Crystal record: Sm2CoPtO6 (P21/c)

The starting structure is Materials Project mp-1208920.

VASP relaxed the atoms and the lattice in PBE+U, with PBE PAW potentials (O, Co, Sm_3, Pt), a 520 eV cutoff, Gaussian smearing of 0.05 eV, U = 3.32 eV on Co d and 5×4×3 k-points along the computed cell's own vectors. r2SCAN was run once at that geometry, with no U, from the same starting spins. The spins are collinear and spin–orbit coupling is left out, so no moment has an orbital part. An atom's moment is the part within a sphere round it, so the atoms' moments needn't add up to the cell's. In a test, such moments on V to Ni lay typically 0.2 to 0.4 μB from measured ordered moments. In a test, a search of spin orders like the one below ended with antiparallel spins for three in four known antiferromagnets, and with parallel ones for seven in eight ferromagnets.

Computing times, on virtual CPUs of a shared Intel Xeon server
Method | k-points | Work | Runs | Total CPU time
PBE+U (VASP) | 5×4×3 | 1 cell of 20 atoms, relaxed | 3 | 1.9 h
r2SCAN (VASP) | 5×4×3 | 1 cell of 20 atoms, fixed geometry | 1 | 54 min
A total includes any relaxation, mostly from another method's geometry, and further runs for band edges, spin states, other properties or references, whose cells and meshes can differ.

The 4f electrons of Sm are frozen in the core, as in Sm³⁺, so no computed moment includes theirs. By Hund's rules the free ion has 0.71 μB, from spin and orbit together, and a crystal's field can lower that. The PBE+U formation energy is against the pure elements, each relaxed by the same method but with no U on Co. It includes the fitted corrections of Wang et al. (2021) that the Materials Project uses: −0.687 eV for each O and −1.638 eV for each Co. In a test on known compounds, such values lay typically 0.05 eV per atom from measured enthalpies, and over 0.18 in one case of ten. It doesn't show whether the crystal is stable against other compounds.

The crystal is monoclinic (P21/c). Its 20-atom cell in fractional coordinates:
a, b, c = 5.407, 5.844, 9.446 Å; α, β, γ = 90°, 124.77°, 90°
O 0.3618 0.0399 0.2498
O 0.6382 0.9601 0.7502
O 0.6382 0.5399 0.2502
O 0.3618 0.4601 0.7498
O 0.873 0.7005 0.0572
O 0.127 0.2995 0.9428
O 0.127 0.2005 0.4428
O 0.873 0.7995 0.5572
O 0.7443 0.1919 0.054
O 0.2557 0.8081 0.946
O 0.2557 0.6919 0.446
O 0.7443 0.3081 0.554
Co 0.5 0 0.5
Co 0.5 0.5 0
Sm 0.2271 0.4268 0.2499
Sm 0.7729 0.5732 0.7501
Sm 0.7729 0.9268 0.2501
Sm 0.2271 0.0732 0.7499
Pt 0 0 0
Pt 0 0.5 0.5

Spin moments in μB, without the 4f electrons of Sm, in the same order of atoms:
PBE+U: 0.04 0.04 0.04 0.04 0.04 0.04 0.04 0.04 0.03 0.03 0.03 0.03 2.66 2.66 0.00 0.00 0.00 0.00 0.07 0.07
r2SCAN: 0.05 0.05 0.05 0.05 0.05 0.05 0.05 0.05 0.04 0.04 0.04 0.04 2.61 2.61 0.00 0.00 0.00 0.00 0.07 0.07

Property | Method and value
Net spin moment of the 20-atom cell, without the 4f electrons of Sm | PBE+U gives 6.00 μB, r2SCAN gives 6.00 μB
Formation energy | PBE+U gives −2.553 eV/atom
Volume | PBE+U gives 12.26 Å³ per atom

In PBE+U the state given has parallel spins, and a gap at the computed k-points. Its spins started with sizes of 4 μB on Co. The crystal was first relaxed from a start with parallel spins, and one other pattern of signs was then tried at that geometry. The first state is the one given. The other had antiparallel spins that cancel, and lay 2 meV per atom of Co above it. So small a difference leaves the true order open. The relaxation kept the symmetry of the atoms and their starting spins. Any distortions of under 0.02 Å were then averaged out.